Crystal record: Ti2Se3 (Pnma)

Ti2Se3 was built from Sc2O3 (Pnma) by replacing O by Se, then replacing Sc by Ti.

Method
Structure relaxed by r2SCAN in our DFT code. Also run on that structure: mTASK (VASP). Relaxed separately: PBEsol (our DFT code) and the machine-learned potential MACE-MPA-0.

Computing times, on virtual CPUs of a shared AMD EPYC server
Method | k-points | One run
r2SCAN (our DFT code) | 5×9×2 | 80 s on 2 CPUs
PBEsol (our DFT code) | 5×9×2 | 88 s on 1 CPU
r2SCAN+D3(BJ) (our DFT code) | 5×9×2 | 82 s on 4 CPUs
mTASK (VASP) | 5×9×2 | not given
HSE06 (VASP) | 3×5×1 | not given
MACE-MPA-0 | n/a | under 1 s on 1 CPU
One run is the wall time to compute the 20-atom cell from scratch, at fixed geometry with those k-points, plus any analysis of its bands, orbitals and charges, which differs between methods.

mTASK is a more strongly nonlocal form of the meta-GGA TASK, made for the gaps of low-dimensional materials. The density of states is a broadened average over interpolated bands, and can be 20% or more from the value at the Fermi level itself.

Structure
The crystal is orthorhombic (Pnma). Its primitive cell in POSCAR format:
Ti2Se3
1.0
7.4213 0 0
0 3.491 0
0 0 14.4661
Se Ti
12 8
Direct
0.51 0.25 0.9044
0.49 0.75 0.0956
0.99 0.75 0.4044
0.01 0.25 0.5956
0.7222 0.25 0.2818
0.2778 0.75 0.7182
0.7778 0.75 0.7818
0.2222 0.25 0.2182
0.9087 0.25 0.0773
0.0913 0.75 0.9227
0.5913 0.75 0.5773
0.4087 0.25 0.4227
0.5342 0.25 0.7121
0.4658 0.75 0.2879
0.9658 0.75 0.2121
0.0342 0.25 0.7879
0.7532 0.25 0.4582
0.2468 0.75 0.5418
0.7468 0.75 0.9582
0.2532 0.25 0.0418

Stability
At 0 K, r2SCAN finds no imaginary vibration at the zone centre.

Properties
Property | r2SCAN | PBEsol | MACE-MPA-0 | mTASK
Formation energy (eV/atom) | −1.139 | −1.075 | −0.968 | n/a
Volume per atom (Å³) | 18.74 | 17.97 | 19.17 | n/a
Bulk modulus (GPa) | n/a | n/a | 70 | n/a
Density of states within 0.4 eV of E_F (states/eV per atom) | 0.58 | 0.56 | n/a | 0.49
Highest phonon at Γ (cm⁻¹) | 296 | 303 | 240 | n/a

It has no band gap in r2SCAN, and the states at the Fermi level are mainly Ti d.